Relaxed structures: Li2MgCdP2

In Li2MgCdP2, every P atom was replaced by As or Sb. Each began in the structure of Li2MgCdP2, and the atoms and the lattice relaxed within its symmetry.

Li2MgCdP2 (P-4m2), relaxed in LDA (GPAW):
{"group": "P-4m2", "cell": {"a": 4.202, "c": 5.924}, "sites": [["Cd", "1d", 0, 0, 0.5], ["Li", "1a", 0, 0, 0], ["Li", "1c", 0.5, 0.5, 0.5], ["Mg", "1b", 0.5, 0.5, 0], ["P", "2g", 0, 0.5, 0.244]]}

Li2MgCdP2 (P-4m2), relaxed in LAK (VASP):
{"group": "P-4m2", "cell": {"a": 4.303, "c": 6.085}, "sites": [["Cd", "1d", 0, 0, 0.5], ["Li", "1a", 0, 0, 0], ["Li", "1c", 0.5, 0.5, 0.5], ["Mg", "1b", 0.5, 0.5, 0], ["P", "2g", 0, 0.5, 0.2381]]}

Li2MgCdAs2 (P-4m2), relaxed in LDA (GPAW):
{"group": "P-4m2", "cell": {"a": 4.329, "c": 6.1}, "sites": [["As", "2g", 0, 0.5, 0.2436], ["Cd", "1d", 0, 0, 0.5], ["Li", "1a", 0, 0, 0], ["Li", "1c", 0.5, 0.5, 0.5], ["Mg", "1b", 0.5, 0.5, 0]]}

Li2MgCdAs2 (P-4m2), relaxed in LAK (VASP):
{"group": "P-4m2", "cell": {"a": 4.452, "c": 6.285}, "sites": [["As", "2g", 0, 0.5, 0.2385], ["Cd", "1d", 0, 0, 0.5], ["Li", "1a", 0, 0, 0], ["Li", "1c", 0.5, 0.5, 0.5], ["Mg", "1b", 0.5, 0.5, 0]]}

Li2MgCdSb2 (P-4m2), relaxed in LDA (GPAW):
{"group": "P-4m2", "cell": {"a": 4.616, "c": 6.491}, "sites": [["Cd", "1d", 0, 0, 0.5], ["Li", "1a", 0, 0, 0], ["Li", "1c", 0.5, 0.5, 0.5], ["Mg", "1b", 0.5, 0.5, 0], ["Sb", "2g", 0, 0.5, 0.2473]]}

Li2MgCdSb2 (P-4m2), relaxed in LAK (VASP):
{"group": "P-4m2", "cell": {"a": 4.79, "c": 6.755}, "sites": [["Cd", "1d", 0, 0, 0.5], ["Li", "1a", 0, 0, 0], ["Li", "1c", 0.5, 0.5, 0.5], ["Mg", "1b", 0.5, 0.5, 0], ["Sb", "2g", 0, 0.5, 0.243]]}

Li2MgCdAs2 (P-4m2), held on the lattice of Li2MgCdP2, relaxed in LDA (GPAW):
{"group": "P-4m2", "cell": {"a": 4.202, "c": 5.924}, "sites": [["As", "2g", 0, 0.5, 0.2421], ["Cd", "1d", 0, 0, 0.5], ["Li", "1a", 0, 0, 0], ["Li", "1c", 0.5, 0.5, 0.5], ["Mg", "1b", 0.5, 0.5, 0]]}

Li2MgCdAs2 (P-4m2), held on the lattice of Li2MgCdP2, relaxed in LAK (VASP):
{"group": "P-4m2", "cell": {"a": 4.303, "c": 6.086}, "sites": [["As", "2g", 0, 0.5, 0.2377], ["Cd", "1d", 0, 0, 0.5], ["Li", "1a", 0, 0, 0], ["Li", "1c", 0.5, 0.5, 0.5], ["Mg", "1b", 0.5, 0.5, 0]]}
